Relaxed structures: Ta2NbWRu2

Hydrostatic pressure was applied to Ta2NbWRu2. The atoms and the lattice relaxed at each pressure.

Ta2NbWRu2 (Cmmm), relaxed in optB86b-vdW (VASP):
{"group": "Cmmm", "cell": {"a": 4.457, "b": 13.544, "c": 3.195}, "sites": [["Nb", "2c", 0, 0.5, 0.5], ["Ru", "4i", 0, 0.3292, 0], ["Ta", "4j", 0, 0.165, 0.5], ["W", "2a", 0, 0, 0]]}

Ta2NbWRu2 (Cmmm), relaxed in mBEEF (VASP):
{"group": "Cmmm", "cell": {"a": 4.43, "b": 13.446, "c": 3.154}, "sites": [["Nb", "2c", 0, 0.5, 0.5], ["Ru", "4i", 0, 0.329, 0], ["Ta", "4j", 0, 0.1641, 0.5], ["W", "2a", 0, 0, 0]]}

Ta2NbWRu2 (Cmmm), relaxed in HSEsol (our DFT code):
{"group": "Cmmm", "cell": {"a": 4.425, "b": 13.464, "c": 3.149}, "sites": [["Nb", "2c", 0, 0.5, 0.5], ["Ru", "4i", 0, 0.3294, 0], ["Ta", "4j", 0, 0.1645, 0.5], ["W", "2a", 0, 0, 0]]}

Ta2NbWRu2 (Cmmm), at 5 GPa, relaxed in r2SCAN (our DFT code):
{"group": "Cmmm", "cell": {"a": 4.438, "b": 13.469, "c": 3.167}, "sites": [["Nb", "2c", 0, 0.5, 0.5], ["Ru", "4i", 0, 0.3295, 0], ["Ta", "4j", 0, 0.1651, 0.5], ["W", "2a", 0, 0, 0]]}

Ta2NbWRu2 (Cmmm), at 5 GPa, relaxed in PBEsol (our DFT code):
{"group": "Cmmm", "cell": {"a": 4.408, "b": 13.379, "c": 3.157}, "sites": [["Nb", "2c", 0, 0.5, 0.5], ["Ru", "4i", 0, 0.3296, 0], ["Ta", "4j", 0, 0.1651, 0.5], ["W", "2a", 0, 0, 0]]}

Ta2NbWRu2 (Cmmm), at 5 GPa, relaxed in r2SCAN+SOC (our DFT code):
{"group": "Cmmm", "cell": {"a": 4.437, "b": 13.477, "c": 3.165}, "sites": [["Nb", "2c", 0, 0.5, 0.5], ["Ru", "4i", 0, 0.3295, 0], ["Ta", "4j", 0, 0.1652, 0.5], ["W", "2a", 0, 0, 0]]}

Ta2NbWRu2 (Cmmm), at 5 GPa, relaxed in HSE06 (our DFT code):
{"group": "Cmmm", "cell": {"a": 4.428, "b": 13.47, "c": 3.151}, "sites": [["Nb", "2c", 0, 0.5, 0.5], ["Ru", "4i", 0, 0.3295, 0], ["Ta", "4j", 0, 0.1645, 0.5], ["W", "2a", 0, 0, 0]]}

Ta2NbWRu2 (Cmmm), at 10 GPa, relaxed in r2SCAN (our DFT code):
{"group": "Cmmm", "cell": {"a": 4.415, "b": 13.39, "c": 3.148}, "sites": [["Nb", "2c", 0, 0.5, 0.5], ["Ru", "4i", 0, 0.3296, 0], ["Ta", "4j", 0, 0.1651, 0.5], ["W", "2a", 0, 0, 0]]}

Ta2NbWRu2 (Cmmm), at 10 GPa, relaxed in PBEsol (our DFT code):
{"group": "Cmmm", "cell": {"a": 4.386, "b": 13.301, "c": 3.139}, "sites": [["Nb", "2c", 0, 0.5, 0.5], ["Ru", "4i", 0, 0.3297, 0], ["Ta", "4j", 0, 0.1651, 0.5], ["W", "2a", 0, 0, 0]]}

Ta2NbWRu2 (Cmmm), at 10 GPa, relaxed in r2SCAN+SOC (our DFT code):
{"group": "Cmmm", "cell": {"a": 4.414, "b": 13.397, "c": 3.146}, "sites": [["Nb", "2c", 0, 0.5, 0.5], ["Ru", "4i", 0, 0.3296, 0], ["Ta", "4j", 0, 0.1652, 0.5], ["W", "2a", 0, 0, 0]]}

Ta2NbWRu2 (Cmmm), at 10 GPa, relaxed in HSE06 (our DFT code):
{"group": "Cmmm", "cell": {"a": 4.403, "b": 13.387, "c": 3.135}, "sites": [["Nb", "2c", 0, 0.5, 0.5], ["Ru", "4i", 0, 0.3296, 0], ["Ta", "4j", 0, 0.1646, 0.5], ["W", "2a", 0, 0, 0]]}

Ta2NbWRu2 (Cmmm), at 15 GPa, relaxed in r2SCAN (our DFT code):
{"group": "Cmmm", "cell": {"a": 4.392, "b": 13.315, "c": 3.131}, "sites": [["Nb", "2c", 0, 0.5, 0.5], ["Ru", "4i", 0, 0.3297, 0], ["Ta", "4j", 0, 0.1651, 0.5], ["W", "2a", 0, 0, 0]]}

Ta2NbWRu2 (Cmmm), at 15 GPa, relaxed in PBEsol (our DFT code):
{"group": "Cmmm", "cell": {"a": 4.364, "b": 13.228, "c": 3.122}, "sites": [["Nb", "2c", 0, 0.5, 0.5], ["Ru", "4i", 0, 0.3298, 0], ["Ta", "4j", 0, 0.1652, 0.5], ["W", "2a", 0, 0, 0]]}

Ta2NbWRu2 (Cmmm), at 15 GPa, relaxed in r2SCAN+SOC (our DFT code):
{"group": "Cmmm", "cell": {"a": 4.391, "b": 13.323, "c": 3.129}, "sites": [["Nb", "2c", 0, 0.5, 0.5], ["Ru", "4i", 0, 0.3297, 0], ["Ta", "4j", 0, 0.1652, 0.5], ["W", "2a", 0, 0, 0]]}

Ta2NbWRu2 (Cmmm), at 15 GPa, relaxed in HSE06 (our DFT code):
{"group": "Cmmm", "cell": {"a": 4.381, "b": 13.313, "c": 3.119}, "sites": [["Nb", "2c", 0, 0.5, 0.5], ["Ru", "4i", 0, 0.3297, 0], ["Ta", "4j", 0, 0.1646, 0.5], ["W", "2a", 0, 0, 0]]}

Ta2NbWRu2 (Cmmm), at 20 GPa, relaxed in r2SCAN (our DFT code):
{"group": "Cmmm", "cell": {"a": 4.371, "b": 13.246, "c": 3.116}, "sites": [["Nb", "2c", 0, 0.5, 0.5], ["Ru", "4i", 0, 0.3298, 0], ["Ta", "4j", 0, 0.1651, 0.5], ["W", "2a", 0, 0, 0]]}

Ta2NbWRu2 (Cmmm), at 20 GPa, relaxed in PBEsol (our DFT code):
{"group": "Cmmm", "cell": {"a": 4.344, "b": 13.161, "c": 3.106}, "sites": [["Nb", "2c", 0, 0.5, 0.5], ["Ru", "4i", 0, 0.3299, 0], ["Ta", "4j", 0, 0.1652, 0.5], ["W", "2a", 0, 0, 0]]}

Ta2NbWRu2 (Cmmm), at 20 GPa, relaxed in optB86b-vdW (VASP):
{"group": "Cmmm", "cell": {"a": 4.365, "b": 13.237, "c": 3.124}, "sites": [["Nb", "2c", 0, 0.5, 0.5], ["Ru", "4i", 0, 0.3296, 0], ["Ta", "4j", 0, 0.1652, 0.5], ["W", "2a", 0, 0, 0]]}

Ta2NbWRu2 (Cmmm), at 20 GPa, relaxed in mBEEF (VASP):
{"group": "Cmmm", "cell": {"a": 4.338, "b": 13.138, "c": 3.089}, "sites": [["Nb", "2c", 0, 0.5, 0.5], ["Ru", "4i", 0, 0.3295, 0], ["Ta", "4j", 0, 0.1644, 0.5], ["W", "2a", 0, 0, 0]]}

Ta2NbWRu2 (Cmmm), at 20 GPa, relaxed in r2SCAN+SOC (our DFT code):
{"group": "Cmmm", "cell": {"a": 4.37, "b": 13.254, "c": 3.113}, "sites": [["Nb", "2c", 0, 0.5, 0.5], ["Ru", "4i", 0, 0.3298, 0], ["Ta", "4j", 0, 0.1653, 0.5], ["W", "2a", 0, 0, 0]]}

Ta2NbWRu2 (Cmmm), at 20 GPa, relaxed in HSE06 (our DFT code):
{"group": "Cmmm", "cell": {"a": 4.36, "b": 13.247, "c": 3.105}, "sites": [["Nb", "2c", 0, 0.5, 0.5], ["Ru", "4i", 0, 0.3298, 0], ["Ta", "4j", 0, 0.1647, 0.5], ["W", "2a", 0, 0, 0]]}

Ta2NbWRu2 (Cmmm), at 20 GPa, relaxed in HSEsol (our DFT code):
{"group": "Cmmm", "cell": {"a": 4.337, "b": 13.177, "c": 3.087}, "sites": [["Nb", "2c", 0, 0.5, 0.5], ["Ru", "4i", 0, 0.3297, 0], ["Ta", "4j", 0, 0.1647, 0.5], ["W", "2a", 0, 0, 0]]}
